Relaxed structures: CrRu2Zn2

Superlattices of CrRu2Zn2 and CrRu2Ga2 were built with (100) interfaces. Each has n planes of Zn and then n of Ga, and n was varied. Indices refer to the conventional cell of the ordered crystal (I4/mmm). Each stands free: its atoms and lattice relaxed, so the two kinds of layer share one in-plane lattice. The two pure crystals are given unstrained, in the same structure.

CrRu2Zn2 (I4/mmm), relaxed in PBEsol:
{"group": "I4/mmm", "cell": {"a": 2.834, "c": 16.174}, "sites": [["Cr", "2a", 0, 0, 0], ["Ru", "4e", 0, 0, 0.407], ["Zn", "4e", 0, 0, 0.1983]]}

CrRu2ZnGa (P4/mmm), 1 + 1 superlattice, spin-polarized, relaxed in PBEsol:
{"group": "P4/mmm", "cell": {"a": 2.978, "c": 14.795}, "sites": [["Cr", "1a", 0, 0, 0], ["Cr", "1d", 0.5, 0.5, 0.5], ["Ga", "2g", 0, 0, 0.1993], ["Ru", "2g", 0, 0, 0.4036], ["Ru", "2h", 0.5, 0.5, 0.0991], ["Zn", "2h", 0.5, 0.5, 0.3031]]}

CrRu2ZnGa (Pmmn), 2 + 2 superlattice, spin-polarized, relaxed in PBEsol:
{"group": "Pmmn", "origin": 2, "cell": {"a": 2.97, "b": 14.848, "c": 5.954}, "sites": [["Cr", "2a", 0.25, 0.25, 0.3871], ["Cr", "2a", 0.25, 0.25, 0.8663], ["Ga", "4e", 0.25, 0.052, 0.3627], ["Ru", "4e", 0.25, 0.6478, 0.3784], ["Ru", "4e", 0.25, 0.6564, 0.8713], ["Zn", "4e", 0.25, 0.0529, 0.8866]]}

CrRu2Ga2 (I4/mmm), spin-polarized, relaxed in PBEsol:
{"group": "I4/mmm", "cell": {"a": 3.069, "c": 14.255}, "sites": [["Cr", "2a", 0, 0, 0], ["Ga", "4e", 0, 0, 0.1956], ["Ru", "4e", 0, 0, 0.397]]}
